Relaxed structures: InAlO3

One point defect at a time was put into InAlO3: O vacancy (3-fold site); Al vacancy; In-on-Al antisite. The perfect cell has 30 atoms. Its lattice was held, and the atoms relaxed.

A neutral Al vacancy in InAlO3 (P63/mmc), 30-atom cell, spin-polarized, relaxed in PBEsol (Quantum ESPRESSO):
{"group": "P-62m", "cell": {"a": 5.632, "c": 11.884}, "sites": [["Al", "2c", "1/3", "2/3", 0], ["Al", "3g", 0, 0.3359, 0.5], ["In", "6i", 0, 0.6708, 0.2502], ["O", "2e", 0, 0, 0.1686], ["O", "3f", 0, 0.6245, 0], ["O", "3g", 0, 0.6709, 0.5], ["O", "4h", "1/3", "2/3", 0.1591], ["O", "6i", 0, 0.3422, 0.3426]]}
